Relaxed structures: Sr2PdAg

The outermost plane of Ag on both faces of a (110) film of Sr2PdAg was replaced by Li, Cu or Au. The film has 20 atoms in its cell. They relaxed, at the in-plane lattice that an earlier step gave it.

A (110) film of Sr2PdAg, about 13 Å thick, relaxed in PBEsol:
20
Lattice="5.2916 0 0 0 7.4834 0 0 0 23.5843" pbc="T T F"
Sr 0 1.903 6.332
Sr 0 5.58 6.332
Ag 2.646 0 6.68
Pd 2.646 3.742 6.87
Pd 0 0 8.783
Ag 0 3.742 8.923
Sr 2.646 1.867 9.177
Sr 2.646 5.617 9.177
Ag 2.646 0 11.792
Sr 0 1.894 11.792
Pd 2.646 3.742 11.792
Sr 0 5.589 11.792
Sr 2.646 1.867 14.408
Sr 2.646 5.617 14.408
Ag 0 3.742 14.661
Pd 0 0 14.802
Pd 2.646 3.742 16.715
Ag 2.646 0 16.905
Sr 0 1.903 17.253
Sr 0 5.58 17.253

A (110) film of Sr2PdAg, about 13 Å thick, relaxed in r2SCAN:
20
Lattice="5.2916 0 0 0 7.4834 0 0 0 23.5843" pbc="T T F"
Sr 0 1.904 6.168
Sr 0 5.58 6.168
Ag 2.646 0 6.543
Pd 2.646 3.742 6.75
Pd 0 0 8.687
Ag 0 3.742 8.821
Sr 2.646 1.859 9.103
Sr 2.646 5.624 9.103
Ag 2.646 0 11.792
Sr 0 1.903 11.792
Pd 2.646 3.742 11.792
Sr 0 5.581 11.792
Sr 2.646 1.859 14.482
Sr 2.646 5.624 14.482
Ag 0 3.742 14.763
Pd 0 0 14.897
Pd 2.646 3.742 16.835
Ag 2.646 0 17.041
Sr 0 1.904 17.417
Sr 0 5.58 17.417

A (110) film of Sr2PdAg, about 13 Å thick, with Li for the outermost Ag, relaxed in PBEsol:
20
Lattice="5.2916 0 0 0 7.4834 0 0 0 23.921" pbc="T T F"
Sr 0 1.986 6.404
Sr 0 5.498 6.404
Li 2.646 0 6.792
Pd 2.646 3.742 6.997
Pd 0 0 8.649
Ag 0 3.742 9.079
Sr 2.646 1.884 9.344
Sr 2.646 5.6 9.344
Ag 2.646 0 11.96
Sr 0 1.904 11.96
Pd 2.646 3.742 11.96
Sr 0 5.579 11.96
Sr 2.646 1.884 14.577
Sr 2.646 5.6 14.577
Ag 0 3.742 14.842
Pd 0 0 15.272
Pd 2.646 3.742 16.924
Li 2.646 0 17.129
Sr 0 1.986 17.517
Sr 0 5.498 17.517

A (110) film of Sr2PdAg, about 13 Å thick, with Li for the outermost Ag, relaxed in r2SCAN:
20
Lattice="5.2916 0 0 0 7.4834 0 0 0 23.921" pbc="T T F"
Sr 0 1.982 6.22
Sr 0 5.501 6.22
Li 2.646 0 6.661
Pd 2.646 3.742 6.869
Pd 0 0 8.497
Ag 0 3.742 8.959
Sr 2.646 1.876 9.263
Sr 2.646 5.608 9.263
Ag 2.646 0 11.96
Sr 0 1.919 11.96
Pd 2.646 3.742 11.96
Sr 0 5.564 11.96
Sr 2.646 1.876 14.658
Sr 2.646 5.608 14.658
Ag 0 3.742 14.962
Pd 0 0 15.424
Pd 2.646 3.742 17.052
Li 2.646 0 17.26
Sr 0 1.982 17.701
Sr 0 5.501 17.701

A (110) film of Sr2PdAg, about 13 Å thick, with Cu for the outermost Ag, relaxed in PBEsol:
20
Lattice="5.2916 0 0 0 7.4834 0 0 0 23.921" pbc="T T F"
Sr 0 1.877 6.533
Sr 0 5.606 6.533
Cu 2.646 0 7.009
Pd 2.646 3.742 7.047
Pd 0 0 8.947
Ag 0 3.742 9.1
Sr 2.646 1.864 9.342
Sr 2.646 5.62 9.342
Ag 2.646 0 11.96
Sr 0 1.893 11.96
Pd 2.646 3.742 11.96
Sr 0 5.59 11.96
Sr 2.646 1.864 14.579
Sr 2.646 5.62 14.579
Ag 0 3.742 14.821
Pd 0 0 14.974
Cu 2.646 0 16.912
Pd 2.646 3.742 16.874
Sr 0 1.877 17.388
Sr 0 5.606 17.388

A (110) film of Sr2PdAg, about 13 Å thick, with Cu for the outermost Ag, relaxed in r2SCAN:
20
Lattice="5.2916 0 0 0 7.4834 0 0 0 23.921" pbc="T T F"
Sr 0 1.876 6.369
Sr 0 5.608 6.369
Cu 2.646 0 6.871
Pd 2.646 3.742 6.924
Pd 0 0 8.845
Ag 0 3.742 9.002
Sr 2.646 1.855 9.265
Sr 2.646 5.629 9.265
Ag 2.646 0 11.96
Sr 0 1.902 11.96
Pd 2.646 3.742 11.96
Sr 0 5.582 11.96
Sr 2.646 1.855 14.656
Sr 2.646 5.629 14.656
Ag 0 3.742 14.919
Pd 0 0 15.076
Cu 2.646 0 17.05
Pd 2.646 3.742 16.997
Sr 0 1.876 17.552
Sr 0 5.608 17.552

A (110) film of Sr2PdAg, about 13 Å thick, with Au for the outermost Ag, relaxed in PBEsol:
20
Lattice="5.2916 0 0 0 7.4834 0 0 0 23.921" pbc="T T F"
Sr 0 1.858 6.544
Sr 0 5.625 6.544
Au 2.646 0 6.886
Pd 2.646 3.742 7.052
Pd 0 0 9.111
Ag 0 3.742 9.093
Sr 2.646 1.859 9.339
Sr 2.646 5.625 9.339
Ag 2.646 0 11.96
Sr 0 1.892 11.96
Pd 2.646 3.742 11.96
Sr 0 5.591 11.96
Sr 2.646 1.859 14.582
Sr 2.646 5.625 14.582
Pd 0 0 14.81
Ag 0 3.742 14.828
Pd 2.646 3.742 16.869
Au 2.646 0 17.035
Sr 0 1.858 17.376
Sr 0 5.625 17.376

A (110) film of Sr2PdAg, about 13 Å thick, with Au for the outermost Ag, relaxed in r2SCAN:
20
Lattice="5.2916 0 0 0 7.4834 0 0 0 23.921" pbc="T T F"
Sr 0 1.862 6.386
Sr 0 5.621 6.386
Au 2.646 0 6.742
Pd 2.646 3.742 6.934
Pd 0 0 9.045
Ag 0 3.742 9
Sr 2.646 1.849 9.264
Sr 2.646 5.634 9.264
Ag 2.646 0 11.96
Sr 0 1.899 11.96
Pd 2.646 3.742 11.96
Sr 0 5.585 11.96
Sr 2.646 1.849 14.657
Sr 2.646 5.634 14.657
Pd 0 0 14.876
Ag 0 3.742 14.921
Pd 2.646 3.742 16.987
Au 2.646 0 17.179
Sr 0 1.862 17.535
Sr 0 5.621 17.535
